Computed properties of PbCd3SnTe5 (Cm)

PbCd3SnTe5 was derived from PbSn4S5 (I4) by replacing S by Te, then replacing 75% of the Sn by Cd in an ordered pattern.

How was it computed?
Structure relaxed by r2SCAN in the program VASP. Relaxed separately: PBEsol (VASP) and the machine-learned potential PET-OMat-S.

Computing times, on virtual CPUs of a shared Intel Xeon server
Method | k-points | One run
r2SCAN (VASP) | 6×6×6 | not given
r2SCAN (GPAW) | 6×6×6 | 16 min on 8 CPUs
PBEsol (VASP) | 6×6×6 | not given
PET-OMat-S | n/a | under 1 s on 1 CPU
One run is the wall time to compute the 10-atom cell from scratch, at fixed geometry with those k-points, plus any analysis of its bands, orbitals and charges, which differs between methods.

A machine-learned potential finds that this structure, once disturbed, distorts and gains at least 21 meV per atom. The density of states is a broadened average over interpolated bands, and can be 20% or more from the value at the Fermi level itself.

Where are the atoms?
The crystal is monoclinic (Cm). Its primitive cell in fractional coordinates:
a, b, c = 7.619, 7.619, 7.605 Å; α, β, γ = 100.03°, 99.59°, 131.28°
Te 0.4925 0.4922 0.0055
Te 0.0858 0.3044 0.411
Te 0.6847 0.0928 0.7983
Te 0.8818 0.68 0.5827
Te 0.2992 0.8769 0.1969
Cd 0.5949 0.793 0.4087
Cd 0.1911 0.591 0.803
Cd 0.7866 0.3847 0.1922
Sn 0.386 0.1907 0.5975
Pb 0.9933 0.9901 0.0043

What does the calculation predict?
Method | Formation energy (eV/atom) | Volume per atom (Å³) | Density of states within 0.4 eV of E_F (states/eV per atom)
r2SCAN | −0.389 | 30.21 | 0.16
PBEsol | −0.287 | 28.96 | 0.21
PET-OMat-S | −0.308 | 31.00 | n/a

It has no band gap in r2SCAN.

What is known of its stability?
At 0 K, PET-OMat-S finds it unstable, with imaginary vibration at the zone centre (down to 30i cm⁻¹).